Relaxed structures: ZrTiVN4

In ZrTiVN4, every Zr atom was replaced by Sn or Hf. Each began in the structure of ZrTiVN4, and the atoms and the lattice relaxed within its symmetry.

ZrTiVN4 (Cmc21), relaxed in r2SCAN+SOC:
{"group": "Cmc2_1", "cell": {"a": 2.95, "b": 9.635, "c": 9.922}, "sites": [["N", "4a", 0, 0.005, 0.9956], ["N", "4a", 0, 0.2634, 0.385], ["N", "4a", 0, 0.2757, 0.1197], ["N", "4a", 0, 0.4528, 0.7572], ["Ti", "4a", 0, 0.3625, 0.561], ["V", "4a", 0, 0.3818, 0.9247], ["Zr", "4a", 0, 0.1227, 0.7568]]}

ZrTiVN4 (Cmc21), relaxed in HISS:
{"group": "Cmc2_1", "cell": {"a": 2.926, "b": 9.567, "c": 9.853}, "sites": [["N", "4a", 0, 0.0099, 0.9939], ["N", "4a", 0, 0.2622, 0.386], ["N", "4a", 0, 0.2774, 0.1192], ["N", "4a", 0, 0.4527, 0.7585], ["Ti", "4a", 0, 0.3604, 0.5593], ["V", "4a", 0, 0.3843, 0.9236], ["Zr", "4a", 0, 0.124, 0.7595]]}

SnTiVN4 (Cmc21), relaxed in PBEsol:
{"group": "Cmc2_1", "cell": {"a": 2.904, "b": 9.564, "c": 10.187}, "sites": [["N", "4a", 0, 0.0036, 0.5019], ["N", "4a", 0, 0.2671, 0.3869], ["N", "4a", 0, 0.2714, 0.1143], ["N", "4a", 0, 0.4597, 0.7597], ["Sn", "4a", 0, 0.1254, 0.7464], ["Ti", "4a", 0, 0.3711, 0.5624], ["V", "4a", 0, 0.3761, 0.9284]]}

SnTiVN4 (Cmc21), relaxed in r2SCAN+SOC:
{"group": "Cmc2_1", "cell": {"a": 2.91, "b": 9.632, "c": 10.233}, "sites": [["N", "4a", 0, 0.003, 0.5031], ["N", "4a", 0, 0.2666, 0.3871], ["N", "4a", 0, 0.271, 0.1158], ["N", "4a", 0, 0.4634, 0.7614], ["Sn", "4a", 0, 0.1278, 0.7459], ["Ti", "4a", 0, 0.3696, 0.5605], ["V", "4a", 0, 0.3801, 0.9262]]}

SnTiVN4 (Cmc21), relaxed in HISS:
{"group": "Cmc2_1", "cell": {"a": 2.876, "b": 9.543, "c": 10.125}, "sites": [["N", "4a", 0, 0.0001, 0.5032], ["N", "4a", 0, 0.266, 0.3867], ["N", "4a", 0, 0.2728, 0.1164], ["N", "4a", 0, 0.4658, 0.7617], ["Sn", "4a", 0, 0.1303, 0.7477], ["Ti", "4a", 0, 0.3686, 0.559], ["V", "4a", 0, 0.3847, 0.9253]]}

SnTiVN4 (Cmc21), relaxed in HSE06:
{"group": "Cmc2_1", "cell": {"a": 2.892, "b": 9.583, "c": 10.212}, "sites": [["N", "4a", 0, 0.0016, 0.503], ["N", "4a", 0, 0.2658, 0.3873], ["N", "4a", 0, 0.2714, 0.1167], ["N", "4a", 0, 0.465, 0.7625], ["Sn", "4a", 0, 0.1309, 0.7471], ["Ti", "4a", 0, 0.3683, 0.5582], ["V", "4a", 0, 0.3852, 0.9253]]}

HfTiVN4 (Cmc21), relaxed in PBEsol:
{"group": "Cmc2_1", "cell": {"a": 2.919, "b": 9.536, "c": 9.836}, "sites": [["Hf", "4a", 0, 0.1213, 0.7561], ["N", "4a", 0, 0.0034, 0.9954], ["N", "4a", 0, 0.2646, 0.3827], ["N", "4a", 0, 0.2766, 0.1205], ["N", "4a", 0, 0.4524, 0.7556], ["Ti", "4a", 0, 0.3649, 0.5634], ["V", "4a", 0, 0.3783, 0.9263]]}

HfTiVN4 (Cmc21), relaxed in r2SCAN+SOC:
{"group": "Cmc2_1", "cell": {"a": 2.931, "b": 9.612, "c": 9.93}, "sites": [["Hf", "4a", 0, 0.1242, 0.758], ["N", "4a", 0, 0.0064, 0.9945], ["N", "4a", 0, 0.2631, 0.3846], ["N", "4a", 0, 0.2772, 0.1213], ["N", "4a", 0, 0.4557, 0.7566], ["Ti", "4a", 0, 0.3615, 0.5615], ["V", "4a", 0, 0.3839, 0.9235]]}

HfTiVN4 (Cmc21), relaxed in HISS:
{"group": "Cmc2_1", "cell": {"a": 2.913, "b": 9.556, "c": 9.866}, "sites": [["Hf", "4a", 0, 0.1252, 0.7605], ["N", "4a", 0, 0.0113, 0.993], ["N", "4a", 0, 0.2616, 0.3859], ["N", "4a", 0, 0.2784, 0.1203], ["N", "4a", 0, 0.4546, 0.758], ["Ti", "4a", 0, 0.3593, 0.5595], ["V", "4a", 0, 0.3861, 0.9227]]}

HfTiVN4 (Cmc21), relaxed in HSE06:
{"group": "Cmc2_1", "cell": {"a": 2.922, "b": 9.582, "c": 9.918}, "sites": [["Hf", "4a", 0, 0.1258, 0.7607], ["N", "4a", 0, 0.0106, 0.9927], ["N", "4a", 0, 0.2609, 0.3858], ["N", "4a", 0, 0.2781, 0.1215], ["N", "4a", 0, 0.4549, 0.7576], ["Ti", "4a", 0, 0.3588, 0.5593], ["V", "4a", 0, 0.3871, 0.9224]]}
